Relaxed structures: Hg2Zn5S6Te

Biaxial strain was applied to Hg2Zn5S6Te in the (0001) plane. Positive strain is tensile. Indices refer to the conventional cell of the ordered crystal (R3m). The atoms and the rest of the lattice relaxed, so that the only stress is the imposed one.

Hg2Zn5S6Te (R3m), relaxed in r2SCAN+D3(BJ) (VASP):
{"group": "R3m", "cell": {"a": 3.956, "c": 68.775}, "sites": [["Hg", "3a", 0, 0, 0.4326], ["Hg", "3a", 0, 0, 0.7138], ["S", "3a", 0, 0, 0.0317], ["S", "3a", 0, 0, 0.1796], ["S", "3a", 0, 0, 0.3215], ["S", "3a", 0, 0, 0.4693], ["S", "3a", 0, 0, 0.7502], ["S", "3a", 0, 0, 0.8903], ["Te", "3a", 0, 0, 0.6053], ["Zn", "3a", 0, 0, 0.1458], ["Zn", "3a", 0, 0, 0.2882], ["Zn", "3a", 0, 0, 0.5672], ["Zn", "3a", 0, 0, 0.8564], ["Zn", "3a", 0, 0, 0.9982]]}

Hg2Zn5S6Te (R3m), relaxed in LDA (SIESTA):
{"group": "R3m", "cell": {"a": 3.926, "c": 68.428}, "sites": [["Hg", "3a", 0, 0, 0.286], ["Hg", "3a", 0, 0, 0.5675], ["S", "3a", 0, 0, 0.11], ["S", "3a", 0, 0, 0.2496], ["S", "3a", 0, 0, 0.5309], ["S", "3a", 0, 0, 0.6781], ["S", "3a", 0, 0, 0.8204], ["S", "3a", 0, 0, 0.9679], ["Te", "3a", 0, 0, 0.3951], ["Zn", "3a", 0, 0, 0.0015], ["Zn", "3a", 0, 0, 0.1439], ["Zn", "3a", 0, 0, 0.4334], ["Zn", "3a", 0, 0, 0.7114], ["Zn", "3a", 0, 0, 0.8543]]}

Hg2Zn5S6Te (R3m), -2% biaxial strain in the (0001) plane, relaxed in PBEsol (Quantum ESPRESSO):
{"group": "R3m", "cell": {"a": 3.868, "c": 69.661}, "sites": [["Hg", "3a", 0, 0, 0.4331], ["Hg", "3a", 0, 0, 0.7145], ["S", "3a", 0, 0, 0.0315], ["S", "3a", 0, 0, 0.1794], ["S", "3a", 0, 0, 0.3212], ["S", "3a", 0, 0, 0.469], ["S", "3a", 0, 0, 0.75], ["S", "3a", 0, 0, 0.8899], ["Te", "3a", 0, 0, 0.6047], ["Zn", "3a", 0, 0, 0.146], ["Zn", "3a", 0, 0, 0.2886], ["Zn", "3a", 0, 0, 0.5671], ["Zn", "3a", 0, 0, 0.8566], ["Zn", "3a", 0, 0, 0.9986]]}

Hg2Zn5S6Te (R3m), -2% biaxial strain in the (0001) plane, relaxed in r2SCAN+D3(BJ) (VASP):
{"group": "R3m", "cell": {"a": 3.877, "c": 69.842}, "sites": [["Hg", "3a", 0, 0, 0.2856], ["Hg", "3a", 0, 0, 0.5667], ["S", "3a", 0, 0, 0.1099], ["S", "3a", 0, 0, 0.2501], ["S", "3a", 0, 0, 0.5308], ["S", "3a", 0, 0, 0.6791], ["S", "3a", 0, 0, 0.8204], ["S", "3a", 0, 0, 0.969], ["Te", "3a", 0, 0, 0.3953], ["Zn", "3a", 0, 0, 0.0018], ["Zn", "3a", 0, 0, 0.1432], ["Zn", "3a", 0, 0, 0.4326], ["Zn", "3a", 0, 0, 0.7117], ["Zn", "3a", 0, 0, 0.8537]]}

Hg2Zn5S6Te (R3m), -2% biaxial strain in the (0001) plane, relaxed in LDA (SIESTA):
{"group": "R3m", "cell": {"a": 3.847, "c": 69.533}, "sites": [["Hg", "3a", 0, 0, 0.2855], ["Hg", "3a", 0, 0, 0.5669], ["S", "3a", 0, 0, 0.1103], ["S", "3a", 0, 0, 0.25], ["S", "3a", 0, 0, 0.5311], ["S", "3a", 0, 0, 0.6786], ["S", "3a", 0, 0, 0.8206], ["S", "3a", 0, 0, 0.9684], ["Te", "3a", 0, 0, 0.3955], ["Zn", "3a", 0, 0, 0.0014], ["Zn", "3a", 0, 0, 0.1435], ["Zn", "3a", 0, 0, 0.4332], ["Zn", "3a", 0, 0, 0.7112], ["Zn", "3a", 0, 0, 0.8539]]}

Hg2Zn5S6Te (R3m), -1% biaxial strain in the (0001) plane, relaxed in PBEsol (Quantum ESPRESSO):
{"group": "R3m", "cell": {"a": 3.908, "c": 69.166}, "sites": [["Hg", "3a", 0, 0, 0.2858], ["Hg", "3a", 0, 0, 0.5673], ["S", "3a", 0, 0, 0.1099], ["S", "3a", 0, 0, 0.2499], ["S", "3a", 0, 0, 0.531], ["S", "3a", 0, 0, 0.6786], ["S", "3a", 0, 0, 0.8205], ["S", "3a", 0, 0, 0.9683], ["Te", "3a", 0, 0, 0.3951], ["Zn", "3a", 0, 0, 0.0015], ["Zn", "3a", 0, 0, 0.1436], ["Zn", "3a", 0, 0, 0.433], ["Zn", "3a", 0, 0, 0.7115], ["Zn", "3a", 0, 0, 0.8541]]}

Hg2Zn5S6Te (R3m), -1% biaxial strain in the (0001) plane, relaxed in r2SCAN+D3(BJ) (VASP):
{"group": "R3m", "cell": {"a": 3.917, "c": 69.274}, "sites": [["Hg", "3a", 0, 0, 0.433], ["Hg", "3a", 0, 0, 0.7141], ["S", "3a", 0, 0, 0.0313], ["S", "3a", 0, 0, 0.1797], ["S", "3a", 0, 0, 0.3211], ["S", "3a", 0, 0, 0.4693], ["S", "3a", 0, 0, 0.7501], ["S", "3a", 0, 0, 0.8903], ["Te", "3a", 0, 0, 0.605], ["Zn", "3a", 0, 0, 0.1461], ["Zn", "3a", 0, 0, 0.2881], ["Zn", "3a", 0, 0, 0.5673], ["Zn", "3a", 0, 0, 0.8567], ["Zn", "3a", 0, 0, 0.998]]}

Hg2Zn5S6Te (R3m), -1% biaxial strain in the (0001) plane, relaxed in LDA (SIESTA):
{"group": "R3m", "cell": {"a": 3.887, "c": 68.983}, "sites": [["Hg", "3a", 0, 0, 0.4328], ["Hg", "3a", 0, 0, 0.7142], ["S", "3a", 0, 0, 0.0318], ["S", "3a", 0, 0, 0.1795], ["S", "3a", 0, 0, 0.3216], ["S", "3a", 0, 0, 0.469], ["S", "3a", 0, 0, 0.7502], ["S", "3a", 0, 0, 0.8899], ["Te", "3a", 0, 0, 0.6047], ["Zn", "3a", 0, 0, 0.1459], ["Zn", "3a", 0, 0, 0.2887], ["Zn", "3a", 0, 0, 0.5667], ["Zn", "3a", 0, 0, 0.8563], ["Zn", "3a", 0, 0, 0.9986]]}

Hg2Zn5S6Te (R3m), +1% biaxial strain in the (0001) plane, relaxed in PBEsol (Quantum ESPRESSO):
{"group": "R3m", "cell": {"a": 3.987, "c": 68.1}, "sites": [["Hg", "3a", 0, 0, 0.4321], ["Hg", "3a", 0, 0, 0.7137], ["S", "3a", 0, 0, 0.0322], ["S", "3a", 0, 0, 0.1798], ["S", "3a", 0, 0, 0.3218], ["S", "3a", 0, 0, 0.4692], ["S", "3a", 0, 0, 0.7504], ["S", "3a", 0, 0, 0.8904], ["Te", "3a", 0, 0, 0.6053], ["Zn", "3a", 0, 0, 0.1456], ["Zn", "3a", 0, 0, 0.2882], ["Zn", "3a", 0, 0, 0.5668], ["Zn", "3a", 0, 0, 0.8562], ["Zn", "3a", 0, 0, 0.9983]]}

Hg2Zn5S6Te (R3m), +1% biaxial strain in the (0001) plane, relaxed in r2SCAN+D3(BJ) (VASP):
{"group": "R3m", "cell": {"a": 3.996, "c": 68.266}, "sites": [["Hg", "3a", 0, 0, 0.2865], ["Hg", "3a", 0, 0, 0.5678], ["S", "3a", 0, 0, 0.1096], ["S", "3a", 0, 0, 0.2497], ["S", "3a", 0, 0, 0.5307], ["S", "3a", 0, 0, 0.6782], ["S", "3a", 0, 0, 0.8203], ["S", "3a", 0, 0, 0.9681], ["Te", "3a", 0, 0, 0.3945], ["Zn", "3a", 0, 0, 0.0019], ["Zn", "3a", 0, 0, 0.1437], ["Zn", "3a", 0, 0, 0.4328], ["Zn", "3a", 0, 0, 0.7119], ["Zn", "3a", 0, 0, 0.8543]]}

Hg2Zn5S6Te (R3m), +1% biaxial strain in the (0001) plane, relaxed in LDA (SIESTA):
{"group": "R3m", "cell": {"a": 3.965, "c": 67.868}, "sites": [["Hg", "3a", 0, 0, 0.4322], ["Hg", "3a", 0, 0, 0.7137], ["S", "3a", 0, 0, 0.0324], ["S", "3a", 0, 0, 0.1797], ["S", "3a", 0, 0, 0.3221], ["S", "3a", 0, 0, 0.4692], ["S", "3a", 0, 0, 0.7505], ["S", "3a", 0, 0, 0.8902], ["Te", "3a", 0, 0, 0.6052], ["Zn", "3a", 0, 0, 0.1455], ["Zn", "3a", 0, 0, 0.2885], ["Zn", "3a", 0, 0, 0.5665], ["Zn", "3a", 0, 0, 0.856], ["Zn", "3a", 0, 0, 0.9984]]}

Hg2Zn5S6Te (R3m), +2% biaxial strain in the (0001) plane, relaxed in PBEsol (Quantum ESPRESSO):
{"group": "R3m", "cell": {"a": 4.026, "c": 67.611}, "sites": [["Hg", "3a", 0, 0, 0.2866], ["Hg", "3a", 0, 0, 0.5682], ["S", "3a", 0, 0, 0.1095], ["S", "3a", 0, 0, 0.2495], ["S", "3a", 0, 0, 0.5308], ["S", "3a", 0, 0, 0.678], ["S", "3a", 0, 0, 0.8201], ["S", "3a", 0, 0, 0.9676], ["Te", "3a", 0, 0, 0.3945], ["Zn", "3a", 0, 0, 0.0017], ["Zn", "3a", 0, 0, 0.1439], ["Zn", "3a", 0, 0, 0.4333], ["Zn", "3a", 0, 0, 0.7119], ["Zn", "3a", 0, 0, 0.8546]]}

Hg2Zn5S6Te (R3m), +2% biaxial strain in the (0001) plane, relaxed in r2SCAN+D3(BJ) (VASP):
{"group": "R3m", "cell": {"a": 4.036, "c": 67.789}, "sites": [["Hg", "3a", 0, 0, 0.2867], ["Hg", "3a", 0, 0, 0.5681], ["S", "3a", 0, 0, 0.1095], ["S", "3a", 0, 0, 0.2495], ["S", "3a", 0, 0, 0.5307], ["S", "3a", 0, 0, 0.678], ["S", "3a", 0, 0, 0.8202], ["S", "3a", 0, 0, 0.9678], ["Te", "3a", 0, 0, 0.3943], ["Zn", "3a", 0, 0, 0.0019], ["Zn", "3a", 0, 0, 0.1438], ["Zn", "3a", 0, 0, 0.4329], ["Zn", "3a", 0, 0, 0.712], ["Zn", "3a", 0, 0, 0.8545]]}

Hg2Zn5S6Te (R3m), +2% biaxial strain in the (0001) plane, relaxed in LDA (SIESTA):
{"group": "R3m", "cell": {"a": 4.004, "c": 67.316}, "sites": [["Hg", "3a", 0, 0, 0.4318], ["Hg", "3a", 0, 0, 0.7134], ["S", "3a", 0, 0, 0.0327], ["S", "3a", 0, 0, 0.1797], ["S", "3a", 0, 0, 0.3224], ["S", "3a", 0, 0, 0.4692], ["S", "3a", 0, 0, 0.7506], ["S", "3a", 0, 0, 0.8903], ["Te", "3a", 0, 0, 0.6055], ["Zn", "3a", 0, 0, 0.1453], ["Zn", "3a", 0, 0, 0.2884], ["Zn", "3a", 0, 0, 0.5664], ["Zn", "3a", 0, 0, 0.8558], ["Zn", "3a", 0, 0, 0.9984]]}

Hg2Zn5S6Te (R3m), +2% biaxial strain in the (0001) plane, other dimensions held, relaxed in PBEsol (Quantum ESPRESSO):
{"group": "R3m", "cell": {"a": 4.026, "c": 68.603}, "sites": [["Hg", "3a", 0, 0, 0.2864], ["Hg", "3a", 0, 0, 0.5681], ["S", "3a", 0, 0, 0.1096], ["S", "3a", 0, 0, 0.2496], ["S", "3a", 0, 0, 0.5309], ["S", "3a", 0, 0, 0.6782], ["S", "3a", 0, 0, 0.8203], ["S", "3a", 0, 0, 0.9677], ["Te", "3a", 0, 0, 0.3945], ["Zn", "3a", 0, 0, 0.0016], ["Zn", "3a", 0, 0, 0.1437], ["Zn", "3a", 0, 0, 0.4331], ["Zn", "3a", 0, 0, 0.7118], ["Zn", "3a", 0, 0, 0.8544]]}

Hg2Zn5S6Te (R3m), +2% biaxial strain in the (0001) plane, other dimensions held, relaxed in r2SCAN+D3(BJ) (VASP):
{"group": "R3m", "cell": {"a": 4.036, "c": 68.775}, "sites": [["Hg", "3a", 0, 0, 0.2865], ["Hg", "3a", 0, 0, 0.568], ["S", "3a", 0, 0, 0.1096], ["S", "3a", 0, 0, 0.2497], ["S", "3a", 0, 0, 0.5309], ["S", "3a", 0, 0, 0.6782], ["S", "3a", 0, 0, 0.8204], ["S", "3a", 0, 0, 0.9679], ["Te", "3a", 0, 0, 0.3944], ["Zn", "3a", 0, 0, 0.0017], ["Zn", "3a", 0, 0, 0.1437], ["Zn", "3a", 0, 0, 0.4328], ["Zn", "3a", 0, 0, 0.7119], ["Zn", "3a", 0, 0, 0.8544]]}

Hg2Zn5S6Te (R3m), +2% biaxial strain in the (0001) plane, other dimensions held, relaxed in LDA (SIESTA):
{"group": "R3m", "cell": {"a": 4.004, "c": 68.431}, "sites": [["Hg", "3a", 0, 0, 0.432], ["Hg", "3a", 0, 0, 0.7136], ["S", "3a", 0, 0, 0.0325], ["S", "3a", 0, 0, 0.1796], ["S", "3a", 0, 0, 0.3222], ["S", "3a", 0, 0, 0.469], ["S", "3a", 0, 0, 0.7505], ["S", "3a", 0, 0, 0.8902], ["Te", "3a", 0, 0, 0.6054], ["Zn", "3a", 0, 0, 0.1454], ["Zn", "3a", 0, 0, 0.2885], ["Zn", "3a", 0, 0, 0.5666], ["Zn", "3a", 0, 0, 0.856], ["Zn", "3a", 0, 0, 0.9986]]}
